Relaxed structures: HfTiSiGe

The amount of Ga in HfTiSiGe was varied, by putting it in place of one Ge atom in cells of 32 and 16 atoms. In each cell the atoms and the lattice relaxed.

Ga substituting for Ge in HfTiSiGe (Pmmm), 12.5% Ga, relaxed in PBEsol (Quantum ESPRESSO):
{"group": "Fmmm", "cell": {"a": 9.104, "b": 14.984, "c": 15.273}, "sites": [["Ga", "4b", 0, 0, 0.5], ["Ge", "4a", 0, 0, 0], ["Ge", "8c", 0, 0.25, 0.25], ["Ge", "8h", 0, 0.248, 0.5], ["Ge", "8i", 0, 0, 0.2467], ["Hf", "16j", 0.25, 0.25, 0.1244], ["Hf", "16n", 0.2482, 0, 0.3752], ["Si", "16k", 0.25, 0.1253, 0.25], ["Si", "16o", 0.2243, 0.1247, 0.5], ["Ti", "16m", 0, 0.125, 0.3702], ["Ti", "16m", 0, 0.1258, 0.1222]]}

Ga substituting for Ge in HfTiSiGe (Pmmm), 25% Ga, relaxed in PBEsol (Quantum ESPRESSO):
{"group": "Immm", "cell": {"a": 7.556, "b": 7.624, "c": 9.028}, "sites": [["Ga", "2b", 0, 0.5, 0.5], ["Ge", "2a", 0, 0, 0], ["Ge", "2c", 0, 0, 0.5], ["Ge", "2d", 0, 0.5, 0], ["Hf", "8l", 0, 0.2477, 0.2536], ["Si", "8m", 0.2471, 0.5, 0.2764], ["Ti", "8n", 0.2457, 0.2647, 0]]}
